Crystal record: Zr5SiN8 (Pm)

This crystal was modelled from Ge5SiN8 (Pm; itself made from Ge3N4 by substitution) by replacing Ge by Zr.

The geometry is from PBE (GPAW, 850 eV cutoff) under symmetry constraints. Single-point runs followed with the hybrid HSEsol (VASP). Values from the machine-learned potential PET-OMat-S follow a separate relaxation.

Computing times, on virtual CPUs of a shared server
Method | k-points | One run
PBE (GPAW) | 4×8×4 | 6 min on 8 CPUs
HSEsol (VASP) | 2×5×2 | not given
PET-OMat-S | n/a | under 1 s on 1 CPU
One run is the wall time to compute the 14-atom cell from scratch, at fixed geometry with those k-points, plus any analysis of its bands, orbitals and charges, which differs between methods.

The crystal is monoclinic (Pm). Its primitive cell in POSCAR format:
Zr5SiN8
1.0
0 -8.727 0.3117
3.4674 0 0
0 4.085 7.0192
N Si Zr
8 1 5
Direct
0.6573 0 0.389
0.3428 0.5 0.6341
0.9923 0 0.6624
0.352 0.5 0.9747
0.7409 0.5 0.7192
0.2641 0 0.2476
0.991 0.5 0.3575
0.6552 0 0.0254
0.775 0 0.6319
0.1415 0.5 0.7023
0.5841 0.5 0.8611
0.4293 0 0.1323
0.8475 0 0.3084
0.2271 0.5 0.3541

Si has 4 N at 1.74 to 1.95 Å.

Method | Band gap (eV) | Formation energy (eV/atom) | Volume per atom (Å³)
PBE | 1.80 | −1.280 | 15.49
HSEsol | 2.87 | n/a | n/a
PET-OMat-S | n/a | −1.357 | 15.58

In PBE the gap is indirect; the valence edge is mainly N p. mBJ in the program VASP has no result, as it failed a test of convergence.

At 0 K, PET-OMat-S finds it unstable against strain.